Relaxed structures: W3Mo3Cr2N8

The amount of Sn in W3Mo3Cr2N8 was varied, by putting it in place of one Mo atom (site 2 of 3) in cells of 48 and 32 atoms. In each cell the atoms and the lattice relaxed.

W3Mo3Cr2N8 (P3m1), relaxed in HSE06:
{"group": "P3m1", "cell": {"a": 2.8, "c": 22.223}, "sites": [["Cr", "1a", 0, 0, 0.128], ["Cr", "1a", 0, 0, 0.4962], ["Mo", "1a", 0, 0, 0.0086], ["Mo", "1a", 0, 0, 0.2478], ["Mo", "1a", 0, 0, 0.3765], ["N", "1b", "1/3", "2/3", 0.0723], ["N", "1b", "1/3", "2/3", 0.1831], ["N", "1b", "1/3", "2/3", 0.5572], ["N", "1b", "1/3", "2/3", 0.6792], ["N", "1c", "2/3", "1/3", 0.3156], ["N", "1c", "2/3", "1/3", 0.4367], ["N", "1c", "2/3", "1/3", 0.8166], ["N", "1c", "2/3", "1/3", 0.9386], ["W", "1a", 0, 0, 0.6172], ["W", "1a", 0, 0, 0.7478], ["W", "1a", 0, 0, 0.8785]]}

Sn substituting for Mo (site 2 of 3) in W3Mo3Cr2N8 (P3m1), 11.1% Sn, spin-polarized, relaxed in PBEsol (doubtful):
{"group": "P31m", "cell": {"a": 4.868, "c": 22.433}, "sites": [["Cr", "1a", 0, 0, 0.5009], ["Cr", "1a", 0, 0, 0.8764], ["Cr", "2b", "1/3", "2/3", 0.5008], ["Cr", "2b", "1/3", "2/3", 0.8766], ["Mo", "1a", 0, 0, 0.6183], ["Mo", "1a", 0, 0, 0.9953], ["Mo", "2b", "1/3", "2/3", 0.6174], ["Mo", "2b", "1/3", "2/3", 0.7522], ["Mo", "2b", "1/3", "2/3", 0.9955], ["N", "3c", 0, 0.3333, 0.064], ["N", "3c", 0, 0.3336, 0.1859], ["N", "3c", 0, 0.3345, 0.5554], ["N", "3c", 0, 0.3433, 0.6759], ["N", "3c", 0, 0.6511, 0.824], ["N", "3c", 0, 0.6656, 0.9333], ["N", "3c", 0, 0.6662, 0.4415], ["N", "3c", 0, 0.6662, 0.3195], ["Sn", "1a", 0, 0, 0.7521], ["W", "1a", 0, 0, 0.124], ["W", "1a", 0, 0, 0.2526], ["W", "1a", 0, 0, 0.3813], ["W", "2b", "1/3", "2/3", 0.1239], ["W", "2b", "1/3", "2/3", 0.2525], ["W", "2b", "1/3", "2/3", 0.3814]]}

Sn substituting for Mo (site 2 of 3) in W3Mo3Cr2N8 (P3m1), 16.7% Sn, relaxed in PBEsol (doubtful: the cells may differ in a second way, such as a distortion that only some of them made, so their differences needn't come from the stated change):
32
Lattice="2.8151 0.0002 -0.0435 -1.4073 2.4381 0.0435 -0.7066 0.408 45.4905" pbc="T T T"
N 0.554 1.354 1.118
Cr -0.834 2.155 2.423
N 0.59 1.333 3.495
Sn 0.624 1.313 5.688
N 0.658 1.294 7.901
Mo 2.084 0.47 9.103
N 0.698 1.27 10.523
Cr 2.125 0.447 11.727
N -0.67 2.06 13.101
W 2.166 0.423 14.391
N -0.628 2.036 15.84
W 2.21 0.397 17.279
N 0.826 1.197 18.811
W 2.255 0.372 20.167
N 0.868 1.172 21.542
Mo 2.299 0.346 23.045
N -0.494 1.959 24.506
Cr 2.34 0.322 25.703
N -0.456 1.937 27.001
Mo -0.434 0.298 28.407
N 0.997 1.098 29.88
Mo -1.797 2.711 31.301
N 1.04 1.073 32.637
Cr -1.756 2.688 33.915
N -0.329 1.863 35.219
W -1.716 2.664 36.593
N -0.287 1.839 37.951
W -1.671 2.638 39.485
N 1.167 1 40.921
W -1.627 2.613 42.369
N 1.209 0.975 43.657
Mo -1.582 2.587 45.244

Sn substituting for Mo (site 2 of 3) in W3Mo3Cr2N8 (P3m1), 16.7% Sn, relaxed in HSE06 (doubtful: the cells may differ in a second way, such as a distortion that only some of them made, so their differences needn't come from the stated change):
32
Lattice="2.8119 0.0002 -0.0437 -1.4058 2.4353 0.0437 -0.7074 0.4084 45.5414" pbc="T T T"
N 0.556 1.351 1.184
Cr -0.833 2.152 2.457
N 0.59 1.331 3.526
Sn 0.623 1.312 5.693
N 0.655 1.293 7.867
Mo 2.08 0.47 9.069
N 0.695 1.27 10.432
Cr 2.121 0.447 11.707
N -0.671 2.059 13.123
W 2.162 0.423 14.393
N -0.629 2.034 15.83
W 2.207 0.397 17.29
N 0.825 1.195 18.844
W 2.25 0.372 20.186
N 0.865 1.172 21.549
Mo 2.296 0.346 23.075
N -0.494 1.957 24.544
Cr 2.336 0.323 25.72
N -0.457 1.935 27.005
Mo -0.435 0.299 28.421
N 0.995 1.097 29.912
Mo -1.796 2.708 31.319
N 1.036 1.074 32.594
Cr -1.755 2.685 33.976
N -0.329 1.862 35.303
W -1.714 2.661 36.66
N -0.288 1.838 38.002
W -1.67 2.636 39.561
N 1.166 0.998 41.019
W -1.625 2.61 42.454
N 1.208 0.974 43.733
Mo -1.58 2.583 45.337
